Relaxed structures: MnFe3

In MnFe3, every Fe atom was replaced by Co, Ni or Pt. Each began in the structure of MnFe3, and the atoms and the lattice relaxed within its symmetry.

MnFe3 (P63/mmc), spin-polarized, relaxed in PBEsol (our DFT code) (doubtful):
{"group": "P6_3/mmc", "cell": {"a": 4.883, "c": 3.88}, "sites": [["Fe", "6h", 0.1656, 0.3311, 0.75], ["Mn", "2c", "1/3", "2/3", 0.25]]}

MnFe3 (P63/mmc), spin-polarized, relaxed in OFR2 (VASP) (doubtful):
{"group": "P6_3/mmc", "cell": {"a": 4.873, "c": 3.854}, "sites": [["Fe", "6h", 0.1669, 0.3338, 0.75], ["Mn", "2c", "1/3", "2/3", 0.25]]}

MnCo3 (P63/mmc), spin-polarized, relaxed in PBEsol (our DFT code) (doubtful):
{"group": "P6_3/mmc", "cell": {"a": 4.903, "c": 3.917}, "sites": [["Co", "6h", 0.1659, 0.3318, 0.75], ["Mn", "2c", "1/3", "2/3", 0.25]]}

MnPt3 (P63/mmc), spin-polarized, relaxed in PBEsol (our DFT code):
{"group": "P6_3/mmc", "cell": {"a": 5.465, "c": 4.511}, "sites": [["Mn", "2c", "1/3", "2/3", 0.25], ["Pt", "6h", 0.1668, 0.3336, 0.75]]}

MnPt3 (P63/mmc), spin-polarized, relaxed in r2SCAN (our DFT code):
{"group": "P6_3/mmc", "cell": {"a": 5.52, "c": 4.562}, "sites": [["Mn", "2c", "1/3", "2/3", 0.25], ["Pt", "6h", 0.1664, 0.3328, 0.75]]}

MnPt3 (P63/mmc), spin-polarized, relaxed in OFR2 (VASP):
{"group": "P6_3/mmc", "cell": {"a": 5.485, "c": 4.532}, "sites": [["Mn", "2c", "1/3", "2/3", 0.25], ["Pt", "6h", 0.1667, 0.3333, 0.75]]}

MnPt3 (P63/mmc), held on the lattice of MnFe3, relaxed in PBEsol (our DFT code):
{"group": "P6_3/mmc", "cell": {"a": 4.883, "c": 3.879}, "sites": [["Mn", "2c", "1/3", "2/3", 0.25], ["Pt", "6h", 0.1704, 0.3409, 0.75]]}

MnPt3 (P63/mmc), held on the lattice of MnFe3, relaxed in r2SCAN (our DFT code):
{"group": "P6_3/mmc", "cell": {"a": 5.295, "c": 4.283}, "sites": [["Mn", "2c", "1/3", "2/3", 0.25], ["Pt", "6h", 0.1708, 0.3416, 0.75]]}
